Relaxed structures: W2Se3Te

One point defect at a time was put into W2Se3Te: Se vacancy (site 2 of 3); Se-on-Te antisite; Se-on-W antisite (next to 3 Se and 3 Te). The perfect cell has 24 atoms. Its lattice was held, and the atoms relaxed.

A neutral Se vacancy (site 2 of 3) in W2Se3Te (P3m1), 24-atom cell, relaxed in rev-vdW-DF2 (VASP):
{"group": "P3m1", "cell": {"a": 6.718, "c": 13.348}, "sites": [["Se", "1a", 0, 0, 0.1305], ["Se", "1a", 0, 0, 0.3806], ["Se", "3d", 0.0008, 0.5004, 0.1305], ["Se", "3d", 0.1672, 0.3344, 0.6158], ["Se", "3d", 0.5005, 0.0009, 0.3803], ["Te", "1c", "2/3", "1/3", 0.891], ["Te", "3d", 0.1693, 0.3387, 0.8762], ["W", "1a", 0, 0, 0.7364], ["W", "1c", "2/3", "1/3", 0.2549], ["W", "3d", 0.1666, 0.3332, 0.2556], ["W", "3d", 0.5126, 0.0253, 0.7386]]}

A neutral Se-on-W antisite (next to 3 Se and 3 Te) in W2Se3Te (P3m1), 24-atom cell, relaxed in rev-vdW-DF2 (VASP):
24
Lattice="3.359 -5.818 0 3.359 5.818 0 0 0 13.3477" pbc="T T T"
Se 3.363 1.932 1.736
Se 3.364 -3.868 1.76
Se 1.674 -0.971 1.754
Se 5.027 -0.987 1.76
W 3.355 0.002 3.415
W 6.711 -0.001 3.416
W 1.694 2.896 3.415
W 5.031 2.904 3.415
Se 3.363 -3.868 5.071
Se 1.677 -0.973 5.078
Se 5.027 -0.986 5.071
Se 3.364 1.931 5.096
Se 6.53 0.103 7.758
Se 1.798 -2.997 8.195
Se 3.49 -0.066 8.195
Se 1.758 2.859 8.335
Se 1.107 -0.644 9.73
W 3.273 -4.181 9.845
W 5.253 -0.752 9.845
W 3.56 1.818 9.813
Te 1.738 2.87 11.568
Te 1.759 -2.902 11.813
Te 3.389 -0.08 11.813
Te 6.462 0.143 12.222
